Relaxed structures: Li4SnSiS6

A uniaxial stress strained Li4SnSiS6 along [100]. Positive strain is tensile. Indices refer to the conventional cell of the ordered crystal (P1). The atoms and the rest of the lattice relaxed, so that the only stress is the imposed one.

Li4SnSiS6 (P1), relaxed in PBEsol+D3 (SIESTA):
12
Lattice="0.851 -5.9079 3.1446 0.8027 5.9229 3.1738 -6.3922 0.0026 0.0548" pbc="T T T"
S -0.174 -2.917 2.449
S -3.38 -0.795 2.443
S -3.405 2.723 2.403
S -0.425 1.027 2.458
Li -2.437 4.823 3.114
Li -5.406 -4.827 3.223
Li -2.387 -2.976 3.175
Si -2.478 1.044 3.261
Li 0.845 2.943 3.302
Sn 0.731 -0.963 3.418
S -2.449 0.963 5.35
S 0.749 -0.936 5.779

Li4SnSiS6 (P1), +1.5% uniaxial strain along [100], relaxed in HSE06 (VASP):
12
Lattice="0.9338 -5.9273 3.2138 0.8867 5.9348 3.2282 -6.5834 0.0015 -0.0629" pbc="T T T"
S -0.089 -2.866 2.449
S -3.381 2.695 2.443
S -3.451 -0.778 2.491
S -0.43 0.984 2.526
Li -5.603 -4.85 3.123
Li -2.426 4.855 3.126
Li -2.321 -3.045 3.214
Li -5.637 2.98 3.249
Si -2.492 1.023 3.311
Sn 0.811 -0.949 3.44
S -2.472 0.957 5.386
S 0.834 -0.951 5.772

Li4SnSiS6 (P1), +1.5% uniaxial strain along [100], relaxed in PBEsol (VASP):
12
Lattice="0.9209 -5.9015 3.1888 0.8724 5.9081 3.202 -6.5474 0.0024 -0.0448" pbc="T T T"
S -0.121 -2.874 2.433
S -3.39 2.7 2.425
S -3.428 -0.792 2.461
S -0.428 0.997 2.482
Li -5.55 -4.822 3.118
Li -2.417 4.829 3.118
Li -2.346 -3.008 3.199
Li -5.627 2.949 3.242
Si -2.487 1.022 3.286
Sn 0.796 -0.951 3.418
S -2.453 0.95 5.367
S 0.828 -0.944 5.76

Li4SnSiS6 (P1), +1.5% uniaxial strain along [100], relaxed in r2SCAN (VASP):
12
Lattice="0.9418 -5.9202 3.2101 0.8905 5.9256 3.2217 -6.5942 0.0038 -0.0718" pbc="T T T"
S -0.091 -2.87 2.44
S -3.384 2.695 2.428
S -3.441 -0.787 2.473
S -0.42 0.994 2.515
Li -5.609 -4.839 3.125
Li -2.434 4.849 3.125
Li -2.329 -3.034 3.201
Li -5.637 2.974 3.227
Si -2.49 1.024 3.298
Sn 0.819 -0.953 3.435
S -2.472 0.955 5.375
S 0.841 -0.952 5.773

Li4SnSiS6 (P1), +1.5% uniaxial strain along [100], relaxed in PBEsol+D3 (SIESTA):
12
Lattice="0.9015 -5.8626 3.1527 0.8471 5.8741 3.1769 -6.4844 0.0059 -0.0164" pbc="T T T"
S -0.146 -2.896 2.424
S -3.391 -0.799 2.421
S -0.413 1.021 2.443
S -3.406 2.709 2.387
Li -5.467 -4.792 3.138
Li -2.43 4.795 3.104
Li -2.361 -2.961 3.162
Si -2.474 1.033 3.246
Li -5.591 2.929 3.259
Sn 0.776 -0.954 3.404
S -2.436 0.953 5.336
S 0.799 -0.932 5.764

Li4SnSiS6 (P1), +3% uniaxial strain along [100], relaxed in HSE06 (VASP):
12
Lattice="0.9654 -5.8905 3.2132 0.9154 5.8967 3.2256 -6.6807 0.0028 -0.0996" pbc="T T T"
S -0.076 -2.851 2.438
S -3.408 2.684 2.43
S -3.496 -0.779 2.474
S -0.44 0.979 2.517
Li -5.664 -4.821 3.073
Li -2.432 4.832 3.111
Li -2.325 -3.034 3.198
Li -5.698 2.969 3.197
Si -2.515 1.011 3.296
Sn 0.837 -0.939 3.428
S -2.488 0.946 5.373
S 0.864 -0.941 5.761

Li4SnSiS6 (P1), +3% uniaxial strain along [100], relaxed in PBEsol (VASP):
12
Lattice="0.9561 -5.8616 3.1898 0.903 5.8656 3.1991 -6.6442 0.0047 -0.0869" pbc="T T T"
S -0.104 -2.858 2.419
S -3.469 -0.794 2.443
S -3.413 2.686 2.408
S -0.436 0.992 2.474
Li -5.612 -4.789 3.072
Li -2.421 4.802 3.103
Li -2.342 -2.993 3.179
Li -5.681 2.935 3.18
Si -2.506 1.01 3.27
Sn 0.824 -0.941 3.405
S -2.468 0.939 5.353
S 0.861 -0.936 5.748

Li4SnSiS6 (P1), +3% uniaxial strain along [100], relaxed in r2SCAN (VASP):
12
Lattice="0.9748 -5.8827 3.2125 0.9208 5.885 3.2187 -6.6918 0.0051 -0.1116" pbc="T T T"
S -0.076 -2.855 2.432
S -3.412 2.679 2.414
S -3.482 -0.79 2.455
S -0.427 0.989 2.505
Li -5.667 -4.811 3.079
Li -2.442 4.817 3.108
Li -2.332 -3.019 3.189
Li -5.698 2.964 3.175
Si -2.508 1.011 3.281
Sn 0.848 -0.942 3.422
S -2.484 0.943 5.359
S 0.871 -0.943 5.761

Li4SnSiS6 (P1), +3% uniaxial strain along [100], relaxed in PBEsol+D3 (SIESTA):
12
Lattice="0.9433 -5.8207 3.1598 0.8834 5.8256 3.1727 -6.58 0.0087 -0.0712" pbc="T T T"
S -0.122 -2.877 2.401
S -3.421 -0.805 2.403
S -0.413 1.016 2.437
S -3.417 2.691 2.365
Li -5.535 -4.756 3.085
Li -2.343 -2.951 3.141
Li -2.431 4.766 3.087
Si -2.485 1.018 3.23
Li -5.634 2.914 3.174
Sn 0.811 -0.946 3.392
S -2.447 0.939 5.322
S 0.836 -0.929 5.752

Li4SnSiS6 (P1), +4.5% uniaxial strain along [100], relaxed in HSE06 (VASP):
12
Lattice="0.9912 -5.8556 3.2108 0.9399 5.8611 3.222 -6.7781 0.0032 -0.1249" pbc="T T T"
S -0.069 -2.842 2.429
S -3.441 2.676 2.424
S -3.552 -0.778 2.463
S -0.459 0.971 2.507
Li -5.719 -4.796 3.032
Li -2.436 4.808 3.108
Li -2.336 -3.015 3.188
Li -5.765 2.953 3.157
Si -2.544 1.002 3.284
Sn 0.854 -0.93 3.414
S -2.507 0.937 5.361
S 0.889 -0.932 5.747

Li4SnSiS6 (P1), +4.5% uniaxial strain along [100], relaxed in PBEsol (VASP):
12
Lattice="0.9867 -5.8258 3.1873 0.9294 5.8281 3.1946 -6.7412 0.0069 -0.1191" pbc="T T T"
S -0.089 -2.845 2.403
S -3.517 -0.795 2.429
S -3.439 2.676 2.394
S -0.449 0.988 2.469
Li -5.678 -4.76 3.033
Li -5.737 2.924 3.125
Li -2.429 4.778 3.091
Li -2.343 -2.98 3.157
Si -2.531 1 3.256
Sn 0.848 -0.931 3.392
S -2.491 0.929 5.34
S 0.887 -0.929 5.734

Li4SnSiS6 (P1), +4.5% uniaxial strain along [100], relaxed in r2SCAN (VASP):
12
Lattice="1.001 -5.8445 3.2106 0.9448 5.8467 3.217 -6.7894 0.006 -0.1369" pbc="T T T"
S -0.069 -2.85 2.427
S -3.54 -0.789 2.444
S -3.45 2.674 2.41
S -0.449 0.982 2.491
Li -5.709 -4.79 3.037
Li -5.775 2.95 3.141
Li -2.442 4.798 3.11
Li -2.344 -2.998 3.179
Si -2.54 1.003 3.268
Sn 0.862 -0.934 3.408
S -2.499 0.933 5.347
S 0.896 -0.93 5.747

Li4SnSiS6 (P1), +4.5% uniaxial strain along [100], relaxed in PBEsol+D3 (SIESTA):
12
Lattice="0.978 -5.7813 3.1607 0.9146 5.7819 3.1666 -6.6759 0.0106 -0.1131" pbc="T T T"
S -0.111 -2.865 2.383
S -3.462 -0.806 2.386
S -0.423 1.009 2.425
S -3.437 2.683 2.354
Li -5.598 -4.727 3.032
Li -2.343 -2.932 3.125
Li -5.687 2.893 3.104
Li -2.423 4.743 3.071
Si -2.504 1.008 3.216
Sn 0.838 -0.939 3.373
S -2.461 0.927 5.31
S 0.873 -0.927 5.733

Li4SnSiS6 (P1), +4.5% uniaxial strain along [100], other dimensions held, relaxed in HSE06 (VASP):
12
Lattice="0.9407 -5.9682 3.2138 0.8956 5.9782 3.232 -6.7779 -0.0004 -0.0265" pbc="T T T"
S -0.107 -2.874 2.452
S -3.616 -0.766 2.536
S -0.52 0.971 2.547
S -3.477 2.71 2.491
Li -5.767 -4.881 3.117
Li -2.388 -3.077 3.239
Li -2.466 4.89 3.151
Si -2.599 1.018 3.346
Li -5.806 3.007 3.272
Sn 0.801 -0.943 3.425
S -2.573 0.954 5.426
S 0.831 -0.947 5.763

Li4SnSiS6 (P1), +4.5% uniaxial strain along [100], other dimensions held, relaxed in PBEsol (VASP):
12
Lattice="0.9234 -5.9455 3.1858 0.8779 5.9549 3.2034 -6.741 0 0.0001" pbc="T T T"
S -0.136 -2.882 2.428
S -3.592 -0.783 2.512
S -0.523 0.987 2.509
S -3.488 2.715 2.472
Li -5.73 -4.857 3.137
Li -2.464 4.868 3.138
Li -2.399 -3.042 3.217
Si -2.599 1.019 3.326
Li -5.794 2.973 3.261
Sn 0.785 -0.945 3.4
S -2.57 0.952 5.413
S 0.815 -0.944 5.748

Li4SnSiS6 (P1), +4.5% uniaxial strain along [100], other dimensions held, relaxed in r2SCAN (VASP):
12
Lattice="0.9416 -5.9582 3.2083 0.9003 5.9687 3.2263 -6.7889 -0.0025 -0.0292" pbc="T T T"
S -0.117 -2.879 2.446
S -3.61 -0.779 2.52
S -0.517 0.981 2.535
S -3.49 2.71 2.482
Li -5.774 -4.868 3.128
Li -2.46 4.884 3.146
Li -2.395 -3.062 3.228
Si -2.604 1.019 3.336
Li -5.815 2.987 3.261
Sn 0.805 -0.946 3.418
S -2.577 0.952 5.418
S 0.838 -0.946 5.762

Li4SnSiS6 (P1), +4.5% uniaxial strain along [100], other dimensions held, relaxed in PBEsol+D3 (SIESTA):
12
Lattice="0.8885 -5.9086 3.1428 0.8384 5.9248 3.1746 -6.6765 0.0027 0.0602" pbc="T T T"
S -0.181 -2.902 2.404
S -3.568 -0.793 2.494
S -0.532 1.016 2.47
S -3.519 2.731 2.456
Li -2.47 4.839 3.143
Li -5.666 -4.823 3.187
Li -2.419 -3 3.192
Si -2.604 1.032 3.306
Li -5.772 2.944 3.288
Sn 0.749 -0.947 3.373
S -2.58 0.955 5.402
S 0.769 -0.933 5.739
